Relaxed structures: SmLaRh2Pt2

In SmLaRh2Pt2, every Pt atom was replaced by Ni or Cu. Each began in the structure of SmLaRh2Pt2, and the atoms and the lattice relaxed within its symmetry.

SmLaRh2Ni2 (Imm2), held on the lattice of SmLaRh2Pt2, spin-polarized, relaxed in PBEsol (VASP):
{"group": "Imm2", "cell": {"a": 5.367, "b": 5.406, "c": 7.616}, "sites": [["La", "2a", 0, 0, 0.998], ["Ni", "4c", 0.2489, 0, 0.3752], ["Rh", "4d", 0, 0.2493, 0.6244], ["Sm", "2b", 0, 0.5, 0.2526]]}
